Crystal record: KAgBiH5 (Pmmm)

KAgBiH5 was derived from K2AlF5 (P4/mmm) by replacing 50% of the K by Ag in an ordered pattern, then replacing Al by Bi, then replacing F by H.

We optimised the atoms and lattice with plane-wave PBEsol in GPAW, keeping the symmetry. For comparison we relaxed it with the machine-learned potential PET-MAD-S 1.6.

Computing times, on virtual CPUs of a shared server
Method | k-points | One run
PBEsol (GPAW) | 6×6×8 | 2.8 min on 2 CPUs
PET-MAD-S 1.6 | n/a | under 1 s on 1 CPU
One run is the wall time to compute the 8-atom cell from scratch, at fixed geometry with those k-points, plus any analysis of its bands, orbitals and charges, which differs between methods.

A machine-learned potential finds that this structure, once disturbed, distorts and gains at least 352 meV per atom. The density of states is a broadened average over interpolated bands, and can be 20% or more from the value at the Fermi level itself.

The crystal is orthorhombic (Pmmm). Its primitive cell in extended XYZ format, in Å:
8
Lattice="0 0 5.3002 5.8593 0 0 0 4.0906 0" pbc="T T T"
H 4.527 0 3.735
H 4.527 0 1.565
H 1.333 0 3.735
H 0 2.045 0
H 1.333 0 1.565
Bi 0 0 0
Ag 0 2.045 2.65
K 2.93 2.045 0

Property | Method and value
Formation energy (eV/atom) | PBEsol gives 0.511, PET-MAD-S 1.6 gives 0.576
Volume per atom (Å³) | PBEsol gives 15.88, PET-MAD-S 1.6 gives 17.78
Density of states at E_F (states/eV per atom) | PBEsol gives 0.17

It has no band gap in PBEsol.

At 0 K, PET-MAD-S 1.6 finds it unstable, with imaginary vibration at the zone centre (down to 587i cm⁻¹). In PBEsol it is unstable against its elements.